Computed properties of Mn3FeV2Al2 (Fmmm)

Mn3FeV2Al2 was derived from Fe2ZnAl (P4/mmm) by replacing 75% of the Fe by Mn in an ordered pattern, then replacing Zn by V.

How was it computed?
Structure relaxed by PBEsol in a DFT program. Relaxed separately: the machine-learned potential MACE-MPA-0.

Computing times, on virtual CPUs of a shared AMD EPYC server
Method | k-points | One run
PBEsol | 10×10×10 | 97 s on 1 CPU
r2SCAN | 10×10×10 | 83 s on 2 CPUs
MACE-MPA-0 | n/a | under 1 s on 1 CPU
PBEsol+DMFT (w2dynamics) | 8×8×8 | not given
One run is the wall time to compute the 8-atom cell from scratch, at fixed geometry with those k-points, plus any analysis of its bands, orbitals and charges, which differs between methods. DMFT's k-points and times are for primitive cells, which can have fewer atoms, and one run covers its bands and all the iterations of its loop.

The cell's proportions changed by 31% as it relaxed. The formation energy's elemental references include antiferromagnetic fcc Mn. Bulk Mn3FeV2Al2 was computed with parallel spins. At its relaxed geometry under PBEsol, one antiparallel start ends about 30 meV per magnetic atom higher, and no other order was tried.

Where are the atoms?
The crystal is orthorhombic (Fmmm). Its primitive cell in extended XYZ format, in Å:
8
Lattice="-4.0235 3.9832 0 -4.0235 -3.9832 0 4.0235 0 2.9133" pbc="T T T"
Al -2.012 -1.992 0
Al -2.012 1.992 0
Mn 0 1.992 1.457
Mn 0 -1.992 1.457
Mn 2.012 0 1.457
Fe -2.012 0 1.457
V 0 0 0
V -4.023 0 0

What is known of its stability?
At 0 K, PBEsol finds no imaginary vibration at the zone centre, though r2SCAN in a DFT program finds almost no stiffness against one strain.

What does the calculation predict?
Formation energy (eV/atom): MACE-MPA-0 gives −0.311
Volume per atom (Å³): MACE-MPA-0 gives 12.21
Bulk modulus (GPa): MACE-MPA-0 gives 178

The hybrid HSE06 in a DFT program has no result, as its electronic state failed the program's own checks. Dynamical mean-field theory (PBEsol+DMFT in w2dynamics; U = 6.6 eV and J = 0.82 eV on Fe d; U = 6 eV and J = 0.76 eV on Mn d; U = 4.9 eV and J = 0.64 eV on V d) describes the paramagnet at 600 K. Such results depend on U and J. The paramagnet is a Fermi liquid. It has a mass enhancement of 1.9 and unscreened d moments of up to 0.8 μB.